Relaxed structures: Ca3La2

Hydrostatic pressure was applied to Ca3La2. The atoms and the lattice relaxed at each pressure.

Ca3La2 (R-3m), relaxed in SOGGA (VASP):
{"group": "R-3m", "cell": {"a": 3.746, "c": 46.753}, "sites": [["Ca", "3a", 0, 0, 0], ["Ca", "6c", 0, 0, 0.402], ["La", "6c", 0, 0, 0.197]]}

Ca3La2 (R-3m), relaxed in r2SCAN+SOC (our DFT code):
{"group": "R-3m", "cell": {"a": 3.843, "c": 48.008}, "sites": [["Ca", "3a", 0, 0, 0], ["Ca", "6c", 0, 0, 0.4012], ["La", "6c", 0, 0, 0.1971]]}

Ca3La2 (R-3m), relaxed in HSE06 (our DFT code):
{"group": "R-3m", "cell": {"a": 3.863, "c": 48.536}, "sites": [["Ca", "3a", 0, 0, 0], ["Ca", "6c", 0, 0, 0.4009], ["La", "6c", 0, 0, 0.1971]]}

Ca3La2 (R-3m), relaxed in HISS (our DFT code):
{"group": "R-3m", "cell": {"a": 3.892, "c": 48.955}, "sites": [["Ca", "3a", 0, 0, 0], ["Ca", "6c", 0, 0, 0.4007], ["La", "6c", 0, 0, 0.1971]]}

Ca3La2 (R-3m), at 2 GPa, relaxed in r2SCAN (our DFT code):
{"group": "R-3m", "cell": {"a": 3.737, "c": 46.553}, "sites": [["Ca", "3a", 0, 0, 0], ["Ca", "6c", 0, 0, 0.4011], ["La", "6c", 0, 0, 0.1974]]}

Ca3La2 (R-3m), at 2 GPa, relaxed in PBEsol (our DFT code):
{"group": "R-3m", "cell": {"a": 3.651, "c": 45.416}, "sites": [["Ca", "3a", 0, 0, 0], ["Ca", "6c", 0, 0, 0.4016], ["La", "6c", 0, 0, 0.1974]]}

Ca3La2 (R-3m), at 2 GPa, relaxed in HSE06 (our DFT code):
{"group": "R-3m", "cell": {"a": 3.757, "c": 47.06}, "sites": [["Ca", "3a", 0, 0, 0], ["Ca", "6c", 0, 0, 0.4007], ["La", "6c", 0, 0, 0.1975]]}

Ca3La2 (R-3m), at 4 GPa, relaxed in r2SCAN (our DFT code):
{"group": "R-3m", "cell": {"a": 3.654, "c": 45.409}, "sites": [["Ca", "3a", 0, 0, 0], ["Ca", "6c", 0, 0, 0.401], ["La", "6c", 0, 0, 0.1976]]}

Ca3La2 (R-3m), at 4 GPa, relaxed in PBEsol (our DFT code):
{"group": "R-3m", "cell": {"a": 3.574, "c": 44.331}, "sites": [["Ca", "3a", 0, 0, 0], ["Ca", "6c", 0, 0, 0.4015], ["La", "6c", 0, 0, 0.1976]]}

Ca3La2 (R-3m), at 4 GPa, relaxed in HSE06 (our DFT code):
{"group": "R-3m", "cell": {"a": 3.676, "c": 45.882}, "sites": [["Ca", "3a", 0, 0, 0], ["Ca", "6c", 0, 0, 0.4005], ["La", "6c", 0, 0, 0.1979]]}

Ca3La2 (R-3m), at 6 GPa, relaxed in r2SCAN (our DFT code):
{"group": "R-3m", "cell": {"a": 3.585, "c": 44.431}, "sites": [["Ca", "3a", 0, 0, 0], ["Ca", "6c", 0, 0, 0.401], ["La", "6c", 0, 0, 0.1977]]}

Ca3La2 (R-3m), at 6 GPa, relaxed in PBEsol (our DFT code):
{"group": "R-3m", "cell": {"a": 3.51, "c": 43.405}, "sites": [["Ca", "3a", 0, 0, 0], ["Ca", "6c", 0, 0, 0.4014], ["La", "6c", 0, 0, 0.1977]]}

Ca3La2 (R-3m), at 6 GPa, relaxed in HSE06 (our DFT code):
{"group": "R-3m", "cell": {"a": 3.61, "c": 44.907}, "sites": [["Ca", "3a", 0, 0, 0], ["Ca", "6c", 0, 0, 0.4004], ["La", "6c", 0, 0, 0.1981]]}

Ca3La2 (R-3m), at 8 GPa, relaxed in r2SCAN (our DFT code):
{"group": "R-3m", "cell": {"a": 3.526, "c": 43.548}, "sites": [["Ca", "3a", 0, 0, 0], ["Ca", "6c", 0, 0, 0.4011], ["La", "6c", 0, 0, 0.1978]]}

Ca3La2 (R-3m), at 8 GPa, relaxed in PBEsol (our DFT code):
{"group": "R-3m", "cell": {"a": 3.454, "c": 42.614}, "sites": [["Ca", "3a", 0, 0, 0], ["Ca", "6c", 0, 0, 0.4014], ["La", "6c", 0, 0, 0.1979]]}

Ca3La2 (R-3m), at 8 GPa, relaxed in SOGGA (VASP):
{"group": "R-3m", "cell": {"a": 3.45, "c": 42.627}, "sites": [["Ca", "3a", 0, 0, 0], ["Ca", "6c", 0, 0, 0.4016], ["La", "6c", 0, 0, 0.1977]]}

Ca3La2 (R-3m), at 8 GPa, relaxed in r2SCAN+SOC (our DFT code):
{"group": "R-3m", "cell": {"a": 3.527, "c": 43.551}, "sites": [["Ca", "3a", 0, 0, 0], ["Ca", "6c", 0, 0, 0.4011], ["La", "6c", 0, 0, 0.1979]]}

Ca3La2 (R-3m), at 8 GPa, relaxed in HSE06 (our DFT code):
{"group": "R-3m", "cell": {"a": 3.553, "c": 44.04}, "sites": [["Ca", "3a", 0, 0, 0], ["Ca", "6c", 0, 0, 0.4004], ["La", "6c", 0, 0, 0.1983]]}

Ca3La2 (R-3m), at 8 GPa, relaxed in HISS (our DFT code):
{"group": "R-3m", "cell": {"a": 3.576, "c": 44.504}, "sites": [["Ca", "3a", 0, 0, 0], ["Ca", "6c", 0, 0, 0.4001], ["La", "6c", 0, 0, 0.1983]]}
